Crystal record: MgZnGe2O6 (R3)

MgZnGe2O6 was modelled from MgZnSn2O6 (R3; itself made from ZnSnO3 by substitution) by replacing Sn by Ge.

The geometry is from PBEsol (VASP, 520 eV cutoff) under symmetry constraints. Single-point runs followed with the hybrid PBE0@PBE (GPAW) and mBJ (VASP). Values from the machine-learned potential SevenNet-0 follow a separate relaxation.

Computing times, on virtual CPUs of a shared server
Method | k-points | One run
PBEsol (VASP) | 6×6×6 | not given
mBJ (VASP) | 6×6×6 | not given
PBE0@PBE (GPAW) | 3×3×3 | 1.9 min on 2 CPUs
SevenNet-0 | n/a | under 1 s on 1 CPU
One run is the wall time to compute the 10-atom cell from scratch, at fixed geometry with those k-points, plus any analysis of its bands, orbitals and charges, which differs between methods.

The PBE0@PBE k-mesh misses a band edge, which was reached by a step of 0.11 eV along the PBEsol bands.

The crystal is trigonal (R3). Its primitive cell in extended XYZ format, in Å:
10
Lattice="2.4855 1.435 -4.6098 0 -2.87 -4.6098 -2.4855 1.435 -4.6098" pbc="T T T"
O -1.809 -0.073 -5.873
O 0.841 1.603 -5.873
O 0.968 -1.53 -5.873
O 1.85 0.073 -8.008
O -0.988 1.566 -8.008
O -0.862 -1.639 -8.008
Mg 0 0 -4.963
Zn 0 0 -8.736
Ge 0 0 -2.129
Ge 0 0 -11.676

Mg has 6 O at 2.03 to 2.17 Å; Zn has 6 O at 1.99 to 2.32 Å; Ge has 6 O at 1.87 to 1.97 Å.

Property | Method and value
Band gap (eV) | PBEsol gives 2.94, PBE0@PBE gives 5.64, mBJ gives 4.88
Formation energy (eV/atom) | PBEsol gives −1.979, SevenNet-0 gives −1.880
Volume per atom (Å³) | PBEsol gives 9.87, SevenNet-0 gives 10.22
Bulk modulus (GPa) | SevenNet-0 gives 164
Harmonic-mean electron mass (m_e) | PBEsol gives 0.277

In PBEsol the gap is indirect; the valence edge is mainly O p; the conduction edge is mainly O s and Ge s.

At 0 K, SevenNet-0 finds no imaginary vibration in a supercell of 80 atoms.